Trigonal PtAuAg2 from first principles

The starting structure is a calculated one from the Alexandria database (agm003166399).

Method
PBEsol: plane-wave DFT, gave the structure
HSE06: hybrid DFT, relaxed for itself
MACE-MPA-0: machine-learned potential, relaxed for itself
r2SCAN: meta-GGA DFT, relaxed for itself

Computing times, on virtual CPUs of a shared AMD EPYC server
Method | k-points | One run
PBEsol | 14×14×14 | 70 s on 1 CPU
r2SCAN | 14×14×14 | 62 s on 1 CPU
HSE06 | 11×11×11 | 38 s on 12 CPUs
HSEsol | 11×11×11 | 48 s on 8 CPUs
MACE-MPA-0 | n/a | under 1 s on 1 CPU
One run is the wall time to compute the 4-atom cell from scratch, at fixed geometry with those k-points, plus any analysis of its bands, orbitals and charges, which differs between methods.

The Fermi velocity is from interpolated bands, which at times puts it 10 to 20% too low. HSE06 tends to make a metal's bands too wide and its moments too large, so a GGA is often nearer to measurement. The density of states is a broadened average over interpolated bands, and can be 20% or more from the value at the Fermi level itself.

Structure
Trigonal, R3m (No. 160, hexagonal axes), with a = 2.812 Å, c = 28.337 Å
Ag 3a (0, 0, 0.2514), 3a (0, 0, 0.5013)
Pt 3a (0, 0, 0.9999)
Au 3a (0, 0, 0.7502)

Stability
At 0 K, PBEsol finds no imaginary vibration at the zone centre.

Properties
Property | Method and value
Formation energy (eV/atom) | PBEsol gives −0.018, HSE06 gives −0.038, MACE-MPA-0 gives −0.010, r2SCAN gives −0.030
Volume per atom (Å³) | PBEsol gives 16.17, HSE06 gives 16.73, MACE-MPA-0 gives 17.16, r2SCAN gives 16.64
Bulk modulus (GPa) | MACE-MPA-0 gives 128
Density of states at E_F (states/eV per atom) | PBEsol gives 0.34, HSE06 gives 0.27, r2SCAN gives 0.33
Highest phonon at Γ (cm⁻¹) | PBEsol gives 181, MACE-MPA-0 gives 151, r2SCAN gives 170
Mean Fermi velocity (10⁵ m/s) | PBEsol gives 9.4, HSE06 gives 11.6, r2SCAN gives 9.9

It has no band gap in PBEsol. It has none in HSE06 or HSEsol either.